Monoclinic Sn5SbAs6 from first principles

This crystal was built from SbAs (C2/m; itself made from Sb by substitution) by replacing 83.3% of the Sb by Bi in an ordered pattern, then replacing Bi by Sn.

Method
Our DFT code relaxed the cell in PBE, with our DFT code's soft PAW datasets, plane waves to 420 eV, Gaussian smearing of 0.1 eV. A copy was also relaxed with r2SCAN (our DFT code).

Computing times, on virtual CPUs of a shared Intel Xeon (Granite Rapids) server
Method | k-points | One run
PBE (our DFT code) | 5×5×5 | 3.1 min on 2 CPUs
r2SCAN (our DFT code) | 5×5×5 | 2.2 min on 2 CPUs
One run is the wall time to compute the 12-atom cell from scratch, at fixed geometry with those k-points, plus any analysis of its bands, orbitals and charges, which differs between methods.

The cell's proportions changed by 26% as it relaxed. A machine-learned potential finds that this structure, once disturbed, distorts and gains at least 19 meV per atom. The density of states is a broadened average over interpolated bands, and can be 20% or more from the value at the Fermi level itself.

Structure
data_Sn5SbAs6
_symmetry_space_group_name_H-M 'Cm'
_symmetry_Int_Tables_number 8
_cell_length_a 7.29
_cell_length_b 12.061
_cell_length_c 7.912
_cell_angle_alpha 90
_cell_angle_beta 115
_cell_angle_gamma 90
loop_
_atom_site_label
_atom_site_fract_x
_atom_site_fract_y
_atom_site_fract_z
As1 0.1897 0.166 0.6343
As2 0.6852 0 0.6412
As3 0.4781 0.1648 0.3627
As4 0.973 0 0.357
Sn1 0.2063 0.3301 0.1687
Sn2 0.2028 0 0.164
Sn3 0.4658 0.3319 0.8355
Sb1 0.4592 0 0.8353

Properties
Property | PBE | r2SCAN
Formation energy (eV/atom) | 0.017 | 0.024
Volume per atom (Å³) | 26.27 | 26.10
Density of states within 0.4 eV of E_F (states/eV per atom) | 0.41 | 0.35

It has no band gap in PBE, and the states at the Fermi level are mainly As p and Sn p. Local-orbital LDA in the program CP2K disagrees on the volume per atom, giving 24.04 Å³. The machine-learned potential MACE-MPA-0 has no result, as it relaxes the parent to another structure.